Crystal record: Zr2Pt2S2Te5Se (Cm)

Zr2Pt2S2Te5Se was built from ZrPtSSe3 (Pm; itself made from PtSe2 by substitution) by replacing 83.3% of the Se by Te in an ordered pattern.

Method
r2SCAN+D3(BJ): meta-GGA DFT (our DFT code), gave the structure
HSE06+D3(BJ): hybrid DFT (our DFT code), at the r2SCAN+D3(BJ) geometry
rVV10: plane-wave DFT (our DFT code), relaxed for itself

Computing times, on virtual CPUs of a shared AMD EPYC server
Method | k-points | One run
r2SCAN+D3(BJ) (our DFT code) | 6×6×6 | 2.5 min on 2 CPUs
r2SCAN+D3(BJ) (GPAW) | 6×6×6 | not given
rVV10 (our DFT code) | 6×6×6 | 2.2 min on 2 CPUs
MS-PBEl (VASP) | 6×6×6 | not given
r2SCAN (our DFT code) | 6×6×6 | 93 s on 2 CPUs
HSE06+D3(BJ) (our DFT code) | 6×6×6 | 82 s on 16 CPUs
HISS (our DFT code) | 3×3×3 | 1.8 min on 2 CPUs
One run is the wall time to compute the 12-atom cell from scratch, at fixed geometry with those k-points, plus any analysis of its bands, orbitals and charges, which differs between methods.

The formation energy's elemental references include the S8 molecule. HSE06+D3(BJ) tends to make a metal's bands too wide and its moments too large, so a GGA is often nearer to measurement. The density of states is a broadened average over interpolated bands, and can be 20% or more from the value at the Fermi level itself.

Structure
data_Zr2Pt2S2Te5Se
_symmetry_space_group_name_H-M 'Cm'
_symmetry_Int_Tables_number 8
_cell_length_a 12.324
_cell_length_b 7.586
_cell_length_c 8.854
_cell_angle_alpha 90
_cell_angle_beta 133.75
_cell_angle_gamma 90
loop_
_atom_site_label
_atom_site_fract_x
_atom_site_fract_y
_atom_site_fract_z
S1 0.5503 0 0.3537
S2 0.058 0 0.3525
Te1 0.4274 0 0.6433
Se1 0.9113 0 0.6391
Te2 0.2782 0.2478 0.8298
Te3 0.2427 0.2511 0.1524
Zr1 0.03 0 0.0526
Zr2 0.5343 0 0.0674
Pt1 0.2234 0.2532 0.4636

Properties
Property | Method and value
Formation energy (eV/atom) | r2SCAN+D3(BJ) gives −0.780, rVV10 gives −0.657
Volume per atom (Å³) | r2SCAN+D3(BJ) gives 24.92, rVV10 gives 26.06
Density of states within 0.4 eV of E_F (states/eV per atom) | r2SCAN+D3(BJ) gives 0.23, HSE06+D3(BJ) gives 0.18, rVV10 gives 0.29

It has no band gap in r2SCAN+D3(BJ). It has none in HSE06+D3(BJ) either.

Stability
Its r2SCAN+D3(BJ) energy of mixing from ZrPtSSe3 and ZrPtSTe3 in the Pm structure is +24 meV/atom.